Relaxed structures: WP2

A uniaxial stress strained WP2 along [100]. Positive strain is tensile. The atoms and the rest of the lattice relaxed, so that the only stress is the imposed one.

WP2 (C2/m), -0.75% uniaxial strain along [100], relaxed in PBEsol (VASP):
{"group": "C2/m", "cell": {"a": 8.398, "b": 3.153, "c": 7.457, "beta": 119.04}, "sites": [["P", "4i", 0.1013, 0.5, 0.3994], ["P", "4i", 0.139, 0, 0.0248], ["W", "4i", 0.1576, 0, 0.7062]]}

WP2 (C2/m), -1.5% uniaxial strain along [100], relaxed in PBEsol (VASP):
{"group": "C2/m", "cell": {"a": 8.335, "b": 3.155, "c": 7.463, "beta": 118.86}, "sites": [["P", "4i", 0.1015, 0.5, 0.3996], ["P", "4i", 0.1396, 0, 0.0251], ["W", "4i", 0.1576, 0, 0.7063]]}

WP2 (C2/m), -2.25% uniaxial strain along [100], relaxed in PBEsol (VASP):
{"group": "C2/m", "cell": {"a": 8.271, "b": 3.158, "c": 7.47, "beta": 118.68}, "sites": [["P", "4i", 0.1017, 0.5, 0.3998], ["P", "4i", 0.1402, 0, 0.0254], ["W", "4i", 0.1576, 0, 0.7063]]}

WP2 (C2/m), -2.25% uniaxial strain along [100], other dimensions held, relaxed in PBEsol (VASP):
{"group": "C2/m", "cell": {"a": 8.271, "b": 3.15, "c": 7.412, "beta": 118.68}, "sites": [["P", "4i", 0.1017, 0.5, 0.3994], ["P", "4i", 0.1398, 0, 0.0255], ["W", "4i", 0.1575, 0, 0.706]]}
